Crystal record: Ba2MnTcO6 (I4/mmm)

The starting structure is that of Ba2MnReO6 (Fm-3m), with Re replaced by Tc.

VASP relaxed the atoms and the lattice in PBE+U, with PBE PAW potentials (O, Mn_pv, Tc_pv, Ba_sv_GW), a 520 eV cutoff, Gaussian smearing of 0.05 eV, U = 3.9 eV on Mn d and 4×4×3 k-points along the computed cell's own vectors. r2SCAN was run once at that geometry, with no U, from the same starting spins. The spins are collinear and spin–orbit coupling is left out, so no moment has an orbital part. An atom's moment is the part within a sphere round it, so the atoms' moments needn't add up to the cell's. In a test, such moments on V to Ni lay typically 0.2 to 0.4 μB from measured ordered moments. In a test, a search of spin orders like the one below ended with antiparallel spins for three in four known antiferromagnets, and with parallel ones for seven in eight ferromagnets.

Computing times, on virtual CPUs of a shared server
Method | k-points | Work | Runs | Total CPU time
PBE+U (VASP) | 4×4×3 | 1 cell of 20 atoms, relaxed | 8 | 6.8 h
r2SCAN (VASP) | 4×4×3 | 1 cell of 20 atoms, fixed geometry | 1 | 46 min
A total includes any relaxation, mostly from another method's geometry, and further runs for band edges, spin states, other properties or references, whose cells and meshes can differ.

The relaxed crystal lies within 0.1 Å of the higher symmetry Fm-3m. In a test of crystals so near a higher symmetry, about one in twenty had stopped over 1 meV per atom short of its minimum. In a metal, r2SCAN tends to overstate moments. The PBE+U formation energy is against the pure elements, each relaxed by the same method but with no U on Mn. It includes the fitted corrections of Wang et al. (2021) that the Materials Project uses: −0.687 eV for each O and −1.668 eV for each Mn. In a test on known compounds, such values lay typically 0.05 eV per atom from measured enthalpies, and over 0.18 in one case of ten. It doesn't show whether the crystal is stable against other compounds.

The crystal is tetragonal (I4/mmm). Its 20-atom cell in POSCAR format:
Ba2MnTcO6
1.0
0 4.105 -4.105
0 -4.105 -4.105
-8.2439 0 0
O Mn Tc Ba
12 2 2 4
Direct
0.2351 0.7649 0.5
0.2351 0.2351 0.5
0.7649 0.7649 0.5
0 0 0.734
0.7649 0.2351 0.5
0 0 0.266
0.7351 0.2649 0
0.7351 0.7351 0
0.2649 0.2649 0
0.5 0.5 0.234
0.2649 0.7351 0
0.5 0.5 0.766
0 0 0
0.5 0.5 0.5
0 0 0.5
0.5 0.5 0
0 0.5 0.75
0 0.5 0.25
0.5 0 0.25
0.5 0 0.75

Spin moments in μB, in the same order of atoms:
PBE+U: 0.00 0.00 0.00 0.02 0.00 0.02 0.00 0.00 0.00 −0.02 0.00 −0.02 4.55 −4.55 0.49 −0.49 0.00 0.00 0.00 0.00
r2SCAN: −0.03 −0.03 −0.03 −0.01 −0.03 −0.01 0.03 0.03 0.03 0.01 0.03 0.01 4.39 −4.39 −0.78 0.78 0.00 0.00 0.00 0.00

Property | Method and value
Net spin moment of the 20-atom cell | PBE+U gives 0.00 μB, r2SCAN gives 0.00 μB
Formation energy | PBE+U gives −2.601 eV/atom
Volume | PBE+U gives 13.89 Å³ per atom

In PBE+U the state given has antiparallel spins that cancel, and no gap or one of under 0.1 eV. Its spins started with sizes of 5 μB on Mn and 2 μB on Tc. The cell was doubled to hold this order. The crystal was first relaxed from a start with parallel spins, and two other patterns of signs were then tried at that geometry. The lower lay 27 meV per atom of Mn or Tc below the first state, so it was relaxed in its turn and is the one given. The first had parallel spins, with a net moment of 11.08 μB for this cell. An order that wasn't tried may lie lower. The relaxation kept the symmetry of the atoms and their starting spins. Any distortions of under 0.02 Å were then averaged out. The crystal started in the space group Fm-3m and ended in I4/mmm. That change may belong to this one state at 0 K, and need not be seen in a sample.